Relaxed structures: MgSn7O8

In MgSn7O8, one Sn atom in 14 (site 4 of 7) was replaced by Al or Bi. All runs used one cell of 32 atoms, in which the atoms and the lattice relaxed.

MgSn7O8 (I4mm), relaxed in r2SCAN+D3(BJ):
{"group": "I4mm", "cell": {"a": 3.811, "c": 37.818}, "sites": [["Mg", "2a", 0, 0, 0.452], ["O", "4b", 0, 0.5, 0.062], ["O", "4b", 0, 0.5, 0.1878], ["O", "4b", 0, 0.5, 0.3134], ["O", "4b", 0, 0.5, 0.4388], ["Sn", "2a", 0, 0, 0.0935], ["Sn", "2a", 0, 0, 0.2192], ["Sn", "2a", 0, 0, 0.3448], ["Sn", "2a", 0, 0, 0.5331], ["Sn", "2a", 0, 0, 0.6588], ["Sn", "2a", 0, 0, 0.7844], ["Sn", "2a", 0, 0, 0.9103]]}

MgSn7O8 (I4mm), relaxed in rVV10:
{"group": "I4mm", "cell": {"a": 3.9, "c": 38.997}, "sites": [["Mg", "2a", 0, 0, 0.4525], ["O", "4b", 0, 0.5, 0.061], ["O", "4b", 0, 0.5, 0.1875], ["O", "4b", 0, 0.5, 0.3138], ["O", "4b", 0, 0.5, 0.4404], ["Sn", "2a", 0, 0, 0.0918], ["Sn", "2a", 0, 0, 0.2182], ["Sn", "2a", 0, 0, 0.3446], ["Sn", "2a", 0, 0, 0.5322], ["Sn", "2a", 0, 0, 0.6586], ["Sn", "2a", 0, 0, 0.785], ["Sn", "2a", 0, 0, 0.9119]]}

MgSn7O8 (I4mm), relaxed in r2SCAN+D3(BJ)+SOC:
{"group": "I4mm", "cell": {"a": 3.81, "c": 37.815}, "sites": [["Mg", "2a", 0, 0, 0.452], ["O", "4b", 0, 0.5, 0.062], ["O", "4b", 0, 0.5, 0.1877], ["O", "4b", 0, 0.5, 0.3134], ["O", "4b", 0, 0.5, 0.4388], ["Sn", "2a", 0, 0, 0.0936], ["Sn", "2a", 0, 0, 0.2191], ["Sn", "2a", 0, 0, 0.3449], ["Sn", "2a", 0, 0, 0.5332], ["Sn", "2a", 0, 0, 0.6587], ["Sn", "2a", 0, 0, 0.7845], ["Sn", "2a", 0, 0, 0.9102]]}

MgSn7O8 (I4mm), relaxed in HSE06+D3(BJ):
{"group": "I4mm", "cell": {"a": 3.786, "c": 36.94}, "sites": [["Mg", "2a", 0, 0, 0.4519], ["O", "4b", 0, 0.5, 0.0622], ["O", "4b", 0, 0.5, 0.1879], ["O", "4b", 0, 0.5, 0.3132], ["O", "4b", 0, 0.5, 0.4383], ["Sn", "2a", 0, 0, 0.0945], ["Sn", "2a", 0, 0, 0.22], ["Sn", "2a", 0, 0, 0.3454], ["Sn", "2a", 0, 0, 0.5329], ["Sn", "2a", 0, 0, 0.6585], ["Sn", "2a", 0, 0, 0.7839], ["Sn", "2a", 0, 0, 0.9094]]}

Al substituting for Sn (site 4 of 7) in MgSn7O8 (I4mm), 1 in 14, relaxed in r2SCAN+D3(BJ):
32
Lattice="0 5.3412 0 5.3283 0 0.372 1.2968 -2.6706 -18.5763" pbc="T T T"
Sn 1.874 2.671 -17.252
Sn 4.538 0 -17.066
O 3.131 -1.336 -16.093
O 3.131 1.336 -16.093
O 5.795 -1.336 -15.907
O 5.795 1.336 -15.907
Mg 1.758 0 -15.592
Mg 4.422 2.671 -15.404
Sn 1.548 0 -12.583
Sn 4.212 2.671 -12.397
O 2.805 -1.335 -11.421
O 2.805 1.335 -11.421
O 5.469 -1.335 -11.235
O 5.469 1.335 -11.235
Sn 1.386 2.671 -10.268
Sn 4.05 0 -10.082
Sn 1.23 0 -8.025
Sn 3.894 2.671 -7.839
O 2.48 1.336 -6.77
O 2.48 4.005 -6.77
O 5.145 1.336 -6.584
O 5.145 4.005 -6.584
Sn 1.068 2.671 -5.717
Sn 3.732 0 -5.518
Sn 0.909 0 -3.433
Sn 3.573 2.671 -3.247
O 2.098 1.394 -2.134
O 2.098 3.947 -2.134
O 4.879 1.394 -1.94
Al 0.8 2.671 -1.873
O 4.879 3.947 -1.94
Sn 3.403 0 -0.806

Al substituting for Sn (site 4 of 7) in MgSn7O8 (I4mm), 1 in 14, relaxed in rVV10:
32
Lattice="0 5.4721 0 5.4591 0 0.3811 1.3362 -2.7361 -19.1399" pbc="T T T"
Sn 1.923 2.736 -17.722
Sn 4.652 0 -17.531
O 3.212 -1.369 -16.527
O 3.212 1.369 -16.527
O 5.94 -1.369 -16.336
O 5.94 1.369 -16.336
Mg 1.808 0 -16.073
Mg 4.537 2.736 -15.873
Sn 1.594 0 -13.014
Sn 4.324 2.736 -12.822
O 2.882 -1.368 -11.816
O 2.882 1.368 -11.816
O 5.612 -1.368 -11.626
O 5.612 1.368 -11.626
Sn 1.43 2.736 -10.665
Sn 4.16 0 -10.475
Sn 1.263 0 -8.263
Sn 3.992 2.736 -8.072
O 2.545 1.368 -6.984
O 2.545 4.104 -6.984
O 5.274 1.368 -6.793
O 5.274 4.104 -6.793
Sn 1.099 2.736 -5.915
Sn 3.827 0 -5.714
Sn 0.93 0 -3.499
Sn 3.66 2.736 -3.308
O 2.135 1.441 -2.171
O 2.135 4.031 -2.171
O 5.011 1.441 -1.97
O 5.011 4.031 -1.97
Al 0.82 2.736 -1.917
Sn 3.487 0 -0.833

Al substituting for Sn (site 4 of 7) in MgSn7O8 (I4mm), 1 in 14, relaxed in r2SCAN+D3(BJ)+SOC:
32
Lattice="0 5.3388 0 5.3259 0 0.3718 1.296 -2.6694 -18.5646" pbc="T T T"
Sn 1.873 2.669 -17.242
Sn 4.536 0 -17.056
O 3.13 -1.335 -16.083
O 3.13 1.335 -16.083
O 5.793 -1.335 -15.897
O 5.793 1.335 -15.897
Mg 1.757 0 -15.58
Mg 4.419 2.669 -15.392
Sn 1.547 0 -12.575
Sn 4.21 2.669 -12.389
O 2.804 -1.335 -11.414
O 2.804 1.335 -11.414
O 5.467 -1.335 -11.228
O 5.467 1.335 -11.228
Sn 1.385 2.669 -10.259
Sn 4.048 0 -10.073
Sn 1.229 0 -8.026
Sn 3.892 2.669 -7.84
O 2.479 1.336 -6.767
O 2.479 4.003 -6.767
O 5.143 1.336 -6.581
O 5.143 4.003 -6.581
Sn 1.068 2.669 -5.717
Sn 3.73 0 -5.519
Sn 0.908 0 -3.428
Sn 3.571 2.669 -3.243
O 2.097 1.393 -2.131
O 2.097 3.946 -2.131
O 4.877 1.393 -1.937
Al 0.799 2.669 -1.866
O 4.877 3.946 -1.937
Sn 3.401 0 -0.8

Al substituting for Sn (site 4 of 7) in MgSn7O8 (I4mm), 1 in 14, relaxed in HSE06+D3(BJ):
32
Lattice="0 5.3092 0 5.2923 0 0.3695 1.2742 -2.6546 -18.2513" pbc="T T T"
Sn 1.849 2.655 -16.969
Sn 4.496 0 -16.786
O 3.098 -1.326 -15.824
O 3.098 1.326 -15.824
O 5.746 -1.326 -15.639
O 5.746 1.326 -15.639
Mg 1.733 0 -15.304
Mg 4.38 2.655 -15.123
Sn 1.528 0 -12.365
Sn 4.174 2.655 -12.182
O 2.778 -1.327 -11.219
O 2.778 1.327 -11.219
O 5.424 -1.327 -11.034
O 5.424 1.327 -11.034
Sn 1.367 2.655 -10.061
Sn 4.013 0 -9.872
Sn 1.216 0 -7.891
Sn 3.862 2.655 -7.706
O 2.456 1.329 -6.634
O 2.456 3.98 -6.634
O 5.105 1.329 -6.449
O 5.105 3.98 -6.449
Sn 1.055 2.655 -5.591
Sn 3.7 0 -5.394
Sn 0.902 0 -3.399
Sn 3.548 2.655 -3.213
O 2.085 1.383 -2.097
O 2.085 3.926 -2.097
O 4.842 1.383 -1.904
Al 0.796 2.655 -1.875
O 4.842 3.926 -1.904
Sn 3.378 0 -0.778

Bi substituting for Sn (site 4 of 7) in MgSn7O8 (I4mm), 1 in 14, relaxed in r2SCAN+D3(BJ):
32
Lattice="0 5.3703 0 5.3573 0 0.374 1.2995 -2.6852 -18.6146" pbc="T T T"
Sn 1.878 2.685 -17.261
Sn 4.557 0 -17.074
O 3.141 -1.34 -16.118
O 3.141 1.34 -16.118
O 5.826 -1.34 -15.931
O 5.826 1.34 -15.931
Mg 1.762 0 -15.598
Mg 4.443 2.685 -15.443
Sn 1.554 0 -12.617
Sn 4.233 2.685 -12.437
O 2.82 -1.343 -11.474
O 2.82 1.343 -11.474
O 5.498 -1.343 -11.287
O 5.498 1.343 -11.287
Sn 1.393 2.685 -10.321
Sn 4.072 0 -10.134
Sn 1.236 0 -8.062
Sn 3.914 2.685 -7.875
O 2.496 1.342 -6.833
O 2.496 4.028 -6.833
O 5.174 1.342 -6.646
O 5.174 4.028 -6.646
Sn 1.076 2.685 -5.767
Sn 3.754 0 -5.575
Sn 0.915 0 -3.47
Sn 3.594 2.685 -3.283
O 2.173 1.341 -2.185
O 2.173 4.03 -2.185
O 4.848 1.341 -1.999
O 4.848 4.03 -1.999
Bi 0.749 2.685 -1.085
Sn 3.428 0 -0.905

Bi substituting for Sn (site 4 of 7) in MgSn7O8 (I4mm), 1 in 14, relaxed in rVV10:
32
Lattice="0 5.5008 0 5.4874 0 0.3831 1.3365 -2.7504 -19.1445" pbc="T T T"
Sn 1.926 2.75 -17.718
Sn 4.67 0 -17.527
O 3.22 -1.373 -16.538
O 3.22 1.373 -16.538
O 5.968 -1.373 -16.346
O 5.968 1.373 -16.346
Mg 1.811 0 -16.063
Mg 4.556 2.75 -15.899
Sn 1.599 0 -13.035
Sn 4.343 2.75 -12.849
O 2.895 -1.375 -11.852
O 2.895 1.375 -11.852
O 5.639 -1.375 -11.661
O 5.639 1.375 -11.661
Sn 1.436 2.75 -10.703
Sn 4.18 0 -10.512
Sn 1.267 0 -8.279
Sn 4.011 2.75 -8.087
O 2.558 1.375 -7.026
O 2.558 4.126 -7.026
O 5.302 1.375 -6.834
O 5.302 4.126 -6.834
Sn 1.104 2.75 -5.945
Sn 3.848 0 -5.749
Sn 0.935 0 -3.521
Sn 3.679 2.75 -3.329
O 2.221 1.376 -2.209
O 2.221 4.125 -2.209
O 4.966 1.376 -2.017
O 4.966 4.125 -2.017
Bi 0.766 2.75 -1.099
Sn 3.509 0 -0.903

Bi substituting for Sn (site 4 of 7) in MgSn7O8 (I4mm), 1 in 14, relaxed in r2SCAN+D3(BJ)+SOC:
32
Lattice="0 5.3743 0 5.3613 0 0.3743 1.3021 -2.6872 -18.6513" pbc="T T T"
Sn 1.881 2.687 -17.305
Sn 4.562 0 -17.118
O 3.145 -1.341 -16.156
O 3.145 1.341 -16.156
O 5.832 -1.341 -15.968
O 5.832 1.341 -15.968
Mg 1.766 0 -15.652
Mg 4.449 2.687 -15.5
Sn 1.557 0 -12.663
Sn 4.239 2.687 -12.483
O 2.824 -1.344 -11.513
O 2.824 1.344 -11.513
O 5.505 -1.344 -11.326
O 5.505 1.344 -11.326
Sn 1.398 2.687 -10.372
Sn 4.078 0 -10.185
Sn 1.236 0 -8.065
Sn 3.917 2.687 -7.878
O 2.499 1.344 -6.854
O 2.499 4.031 -6.854
O 5.18 1.344 -6.666
O 5.18 4.031 -6.666
Sn 1.077 2.687 -5.777
Sn 3.757 0 -5.583
Sn 0.912 0 -3.419
Sn 3.593 2.687 -3.232
O 2.179 1.337 -2.177
O 2.179 4.037 -2.177
O 4.846 1.337 -1.99
O 4.846 4.037 -1.99
Bi 0.743 2.687 -0.989
Sn 3.431 0 -0.908

Bi substituting for Sn (site 4 of 7) in MgSn7O8 (I4mm), 1 in 14, relaxed in HSE06+D3(BJ):
32
Lattice="0 5.3302 0 5.3173 0 0.3712 1.28 -2.6651 -18.3354" pbc="T T T"
Sn 1.856 2.665 -17.023
Sn 4.515 0 -16.838
O 3.109 -1.329 -15.889
O 3.109 1.329 -15.889
O 5.775 -1.329 -15.703
O 5.775 1.329 -15.703
Mg 1.74 0 -15.359
Mg 4.401 2.665 -15.209
Sn 1.537 0 -12.443
Sn 4.196 2.665 -12.266
O 2.793 -1.333 -11.309
O 2.793 1.333 -11.309
O 5.452 -1.333 -11.123
O 5.452 1.333 -11.123
Sn 1.377 2.665 -10.153
Sn 4.035 0 -9.968
Sn 1.223 0 -7.954
Sn 3.882 2.665 -7.768
O 2.473 1.332 -6.727
O 2.473 3.998 -6.727
O 5.132 1.332 -6.541
O 5.132 3.998 -6.541
Sn 1.064 2.665 -5.668
Sn 3.722 0 -5.477
Sn 0.906 0 -3.409
Sn 3.565 2.665 -3.223
O 2.154 1.332 -2.139
O 2.154 3.998 -2.139
O 4.811 1.332 -1.954
O 4.811 3.998 -1.954
Bi 0.74 2.665 -1.04
Sn 3.399 0 -0.857
